Relaxed structures: Cd3HgS4

In Cd3HgS4, every Cd atom was replaced by Mg, Zn or Pb. Each began in the structure of Cd3HgS4, and the atoms and the lattice relaxed within its symmetry.

Mg3HgS4 (P3m1), relaxed in r2SCAN (VASP):
{"group": "P3m1", "cell": {"a": 4.065, "c": 13.108}, "sites": [["Hg", "1a", 0, 0, 0.7464], ["Mg", "1a", 0, 0, 0.2518], ["Mg", "1c", "2/3", "1/3", 0.0087], ["Mg", "1c", "2/3", "1/3", 0.4958], ["S", "1a", 0, 0, 0.065], ["S", "1a", 0, 0, 0.5508], ["S", "1c", "2/3", "1/3", 0.3087], ["S", "1c", "2/3", "1/3", 0.8211]]}

Mg3HgS4 (P3m1), relaxed in PBEsol (VASP):
{"group": "P3m1", "cell": {"a": 4.064, "c": 13.009}, "sites": [["Hg", "1a", 0, 0, 0.7473], ["Mg", "1a", 0, 0, 0.2523], ["Mg", "1c", "2/3", "1/3", 0.0083], ["Mg", "1c", "2/3", "1/3", 0.497], ["S", "1a", 0, 0, 0.0641], ["S", "1a", 0, 0, 0.5516], ["S", "1c", "2/3", "1/3", 0.3086], ["S", "1c", "2/3", "1/3", 0.8191]]}

Pb3HgS4 (P3m1), unstable to distortion according to a learned potential, relaxed in PBEsol (VASP):
{"group": "P3m1", "cell": {"a": 4.19, "c": 16.545}, "sites": [["Hg", "1a", 0, 0, 0.748], ["Pb", "1a", 0, 0, 0.2446], ["Pb", "1c", "2/3", "1/3", 0.5095], ["Pb", "1c", "2/3", "1/3", 0.9798], ["S", "1a", 0, 0, 0.0609], ["S", "1a", 0, 0, 0.5881], ["S", "1c", "2/3", "1/3", 0.3246], ["S", "1c", "2/3", "1/3", 0.7926]]}

Mg3HgS4 (P3m1), held on the lattice of Cd3HgS4, relaxed in r2SCAN (VASP):
{"group": "P3m1", "cell": {"a": 4.177, "c": 13.58}, "sites": [["Hg", "1a", 0, 0, 0.7472], ["Mg", "1a", 0, 0, 0.2511], ["Mg", "1c", "2/3", "1/3", 0.0072], ["Mg", "1c", "2/3", "1/3", 0.4958], ["S", "1a", 0, 0, 0.0651], ["S", "1a", 0, 0, 0.5523], ["S", "1c", "2/3", "1/3", 0.3094], ["S", "1c", "2/3", "1/3", 0.8202]]}

Mg3HgS4 (P3m1), held on the lattice of Cd3HgS4, relaxed in PBEsol (VASP):
{"group": "P3m1", "cell": {"a": 4.14, "c": 13.469}, "sites": [["Hg", "1a", 0, 0, 0.7471], ["Mg", "1a", 0, 0, 0.2513], ["Mg", "1c", "2/3", "1/3", 0.0062], ["Mg", "1c", "2/3", "1/3", 0.4969], ["S", "1a", 0, 0, 0.0647], ["S", "1a", 0, 0, 0.5537], ["S", "1c", "2/3", "1/3", 0.31], ["S", "1c", "2/3", "1/3", 0.8184]]}
